Computed properties of KNa5As2 (Immm)

KNa5As2 was derived from RbNa5As2 (Immm) by replacing Rb by K.

Method
PBEsol: plane-wave DFT (VASP), gave the structure
MACE-MPA-0: machine-learned potential, relaxed for itself
HSE06: hybrid DFT (VASP), relaxed for itself
BEEF-vdW: plane-wave DFT (VASP), relaxed for itself

Computing times, on virtual CPUs of a shared Intel Xeon server
Method | k-points | One run
PBEsol (VASP) | 6×6×6 | 3.3 min on 1 CPU
BEEF-vdW (VASP) | 6×6×6 | 3.6 min on 2 CPUs
HSE06 (VASP) | 3×3×3 | 3.6 min on 16 CPUs
r2SCAN0 (VASP) | 3×3×3 | 4.1 min on 16 CPUs
MACE-MPA-0 | n/a | under 1 s on 1 CPU
One run is the wall time to compute the 8-atom cell from scratch, at fixed geometry with those k-points, plus any analysis of its bands, orbitals and charges, which differs between methods. Semilocal runs correct the energies, forces and stresses of HSE06 (VASP) and r2SCAN0 (VASP) for a coarse k-mesh, and a single run's time leaves them out.

BEEF-vdW is a GGA with nonlocal correlation for dispersion forces, fitted with surface chemistry in mind.

Properties
Formation energy (eV/atom): PBEsol gives −0.339, MACE-MPA-0 gives −0.362, HSE06 gives −0.420, BEEF-vdW gives −0.370
Volume per atom (Å³): PBEsol gives 30.42, MACE-MPA-0 gives 31.47, HSE06 gives 31.07, BEEF-vdW gives 31.92
Bulk modulus (GPa): MACE-MPA-0 gives 18
Highest TO phonon at Γ (cm⁻¹): PBEsol gives 238, MACE-MPA-0 gives 241, BEEF-vdW gives 266

It has no band gap in PBEsol.

Stability
At 0 K, PBEsol finds almost no stiffness against one strain.

Structure
The crystal is orthorhombic, Immm (No. 71), with a = 4.917 Å, b = 8.972 Å, c = 11.032 Å. Its sites are Na 2d (0, 1/2, 0), 8l (0, 0.176, 0.3061); As 4j (1/2, 0, 0.2443); K 2a (0, 0, 0).